Relaxed structures: NaLiNb2O6

In NaLiNb2O6, one Na atom in 4 was replaced by Mg or Zn. All runs used one cell of 40 atoms, in which the atoms and the lattice relaxed.

Mg substituting for Na in NaLiNb2O6 (R3), 1 in 4, spin-polarized, relaxed in PBE (VASP):
{"group": "R3", "cell": {"a": 10.691, "c": 13.966}, "sites": [["Li", "3a", 0, 0, 0.7888], ["Li", "9b", 0.1641, 0.828, 0.114], ["Mg", "3a", 0, 0, 0.2861], ["Na", "9b", 0.1644, 0.8286, 0.5954], ["Nb", "3a", 0, 0, 0.0007], ["Nb", "3a", 0, 0, 0.497], ["Nb", "9b", 0.1653, 0.336, 0.3316], ["Nb", "9b", 0.1678, 0.8312, 0.8302], ["O", "9b", 0.0026, 0.3102, 0.7355], ["O", "9b", 0.0076, 0.715, 0.2307], ["O", "9b", 0.0274, 0.8683, 0.3991], ["O", "9b", 0.0421, 0.1648, 0.8955], ["O", "9b", 0.1313, 0.6685, 0.4027], ["O", "9b", 0.1478, 0.4807, 0.9015], ["O", "9b", 0.1676, 0.1407, 0.0633], ["O", "9b", 0.1733, 0.0431, 0.5677]]}

Zn substituting for Na in NaLiNb2O6 (R3), 1 in 4, spin-polarized, relaxed in PBE (VASP):
{"group": "R3", "cell": {"a": 10.696, "c": 13.943}, "sites": [["Li", "3a", 0, 0, 0.7878], ["Li", "9b", 0.164, 0.8279, 0.114], ["Na", "9b", 0.1639, 0.8297, 0.5943], ["Nb", "3a", 0, 0, 0.0012], ["Nb", "3a", 0, 0, 0.494], ["Nb", "9b", 0.1659, 0.3367, 0.3314], ["Nb", "9b", 0.1665, 0.8315, 0.8297], ["O", "9b", 0.0004, 0.1853, 0.2347], ["O", "9b", 0.0022, 0.31, 0.7357], ["O", "9b", 0.0061, 0.7142, 0.2316], ["O", "9b", 0.0282, 0.8653, 0.4028], ["O", "9b", 0.041, 0.1646, 0.8957], ["O", "9b", 0.1313, 0.6672, 0.403], ["O", "9b", 0.1678, 0.1408, 0.0634], ["O", "9b", 0.1735, 0.0444, 0.5687], ["Zn", "3a", 0, 0, 0.2756]]}
